PdNiInSn (P4mm)

PdNiInSn was built from PdNiInBi (Pmm2; itself made from NiSi by substitution) by replacing Bi by Sn.

We optimised the atoms and lattice with plane-wave r2SCAN in VASP, keeping the symmetry. We then ran the hybrid HSE06 (VASP) and RPA@r2SCAN (VASP) on the result. For comparison we relaxed it with PBEsol (VASP).

Computing times, on virtual CPUs of a shared Intel Xeon server
Method | k-points | One run
r2SCAN (VASP) | 10×10×7 | not given
r2SCAN (GPAW) | 10×10×7 | 14 min on 6 CPUs
PBEsol (VASP) | 10×10×7 | not given
LAK (VASP) | 10×10×7 | not given
rMS-RPBEl (VASP) | 10×10×7 | not given
HSE06 (VASP) | 8×8×6 | not given
RPA@r2SCAN (VASP) | n/a | not given
PBEsol+DMFT (w2dynamics) | 14×14×10 | not given
One run is the wall time to compute the 4-atom cell from scratch, at fixed geometry with those k-points, plus any analysis of its bands, orbitals and charges, which differs between methods. HSE06 (VASP) takes its exact exchange from every second k-point along each axis. The RPA's time for a cell covers about twenty starts of its program, on the primitive cell and several k-meshes, which count as one run. DMFT's k-points and times are for primitive cells, which can have fewer atoms, and one run covers its bands and all the iterations of its loop.

A machine-learned potential finds that this structure, once disturbed, distorts and gains at least 5 meV per atom. The properties listed below are for a state with no moment on Ni. The RPA's numerical error is about 5 meV per atom in a crystal with a clear gap and 15 in one without, or at times three times that, so it doesn't resolve smaller differences. Its formation energies count from magnetic elements whose own energies can be 0.1 to 0.2 eV per atom off. The Fermi velocity is from interpolated bands, which at times puts it 10 to 20% too low. HSE06 tends to make a metal's bands too wide and its moments too large, so a GGA is often nearer to measurement. The density of states is a broadened average over interpolated bands, and can be 20% or more from the value at the Fermi level itself.

Property | r2SCAN | HSE06 | PBEsol | RPA@r2SCAN
Formation energy (eV/atom) | −0.187 | n/a | −0.238 | −0.249
Volume per atom (Å³) | 17.70 | n/a | 17.25 | n/a
Density of states at E_F (states/eV per atom) | 0.36 | 0.27 | 0.37 | n/a
Mean Fermi velocity (10⁵ m/s) | 6.9 | 9.0 | 6.7 | n/a

It has no band gap in r2SCAN. It has none in HSE06 either. Dynamical mean-field theory (PBEsol+DMFT in w2dynamics; U = 8.5 eV and J = 0.93 eV on Ni d) describes the paramagnet at 600 K. Such results depend on U and J. The paramagnet is a Fermi liquid. It has a mass enhancement of 1.2 and no large unscreened d moment.

At 0 K, the machine-learned potential SevenNet-0 finds it unstable against strain.

{"space_group": "P4mm (No. 99)", "abc_angstrom": [3.601, 3.601, 5.458], "angles": [90, 90, 90], "sites": [["Ni", "1a", 0, 0, 0.6586], ["Pd", "1b", 0.5, 0.5, 0.3472], ["In", "1b", 0.5, 0.5, 0.826], ["Sn", "1a", 0, 0, 0.1682]]}